Relaxed structures: DyMn2Si2

In DyMn2Si2, every Mn atom was replaced by Fe, Co or Ni. Each began in the structure of DyMn2Si2, and the atoms and the lattice relaxed within its symmetry.

DyFe2Si2 (I4/mmm), spin-polarized, relaxed in PBEsol:
{"group": "I4/mmm", "cell": {"a": 3.901, "c": 9.421}, "sites": [["Dy", "2a", 0, 0, 0], ["Fe", "4d", 0, 0.5, 0.25], ["Si", "4e", 0, 0, 0.3674]]}
